RbK2SnSb3 (Cm)

The starting structure is a calculated one, made by putting other elements into a structure from the Materials Project or the Crystallography Open Database and relaxing it with the learned potential PET-OMat.

How was it computed?
The geometry is from PBEsol (our DFT code, 420 eV cutoff) under symmetry constraints. Single-point runs followed with the hybrid HSE06 (VASP) and the hybrid HISS+SOC (our DFT code). Values from the machine-learned potential SevenNet-l3i5 follow a separate relaxation.

Computing times, on virtual CPUs of a shared Intel Xeon server
Method | k-points | One run
PBEsol (our DFT code) | 5×3×5 | 90 s on 1 CPU
TASK (VASP) | 5×3×5 | not given
HSE06 (VASP) | 4×2×4 | not given
HISS+SOC (our DFT code) | 4×2×4 | 18 min on 4 CPUs
HSE06 (our DFT code) | 4×2×4 | 2.4 min on 2 CPUs
SevenNet-l3i5 | n/a | under 1 s on 1 CPU
One run is the wall time to compute the 7-atom cell from scratch, at fixed geometry with those k-points, plus any analysis of its bands, orbitals and charges, which differs between methods. Semilocal runs correct the energies, forces and stresses of HSE06 (VASP), HISS+SOC (our DFT code) and HSE06 (our DFT code) for a coarse k-mesh, and a single run's time leaves them out.

HISS is a doubly range-separated hybrid on PBE, with exact exchange only at middle range. The HSE06 k-mesh is coarse, which can put its gap about 0.1 eV off.

Where are the atoms?
The crystal is monoclinic (Cm). Its primitive cell in extended XYZ format, in Å:
7
Lattice="0 4.3217 0 -0.7721 0 7.0284 8.8054 -2.1609 -0.0096" pbc="T T T"
K 4.506 0 5.197
K 3.392 2.161 1.726
Rb 8.789 2.161 0.009
Sn 1.138 0 3.445
Sb 6.27 0 1.801
Sb 1.624 2.161 5.269
Sb 7.019 2.161 3.536

What does the calculation predict?
Property | Method and value
Band gap (eV) | PBEsol gives 0.00, HSE06 gives 0.17, HISS+SOC gives 0.25
Formation energy (eV/atom) | PBEsol gives −0.367, SevenNet-l3i5 gives −0.401
Volume per atom (Å³) | PBEsol gives 38.20, SevenNet-l3i5 gives 40.87
Bulk modulus (GPa) | PBEsol gives 19, SevenNet-l3i5 gives 12
Shear modulus (GPa) | PBEsol gives 10, SevenNet-l3i5 gives 5
Debye temperature from elasticity (K) | PBEsol gives 155, SevenNet-l3i5 gives 112
Highest TO phonon at Γ (cm⁻¹) | PBEsol gives 169, SevenNet-l3i5 gives 126

It has no band gap in PBEsol.

What is known of its stability?
At 0 K, PBEsol finds no imaginary vibration at the zone centre.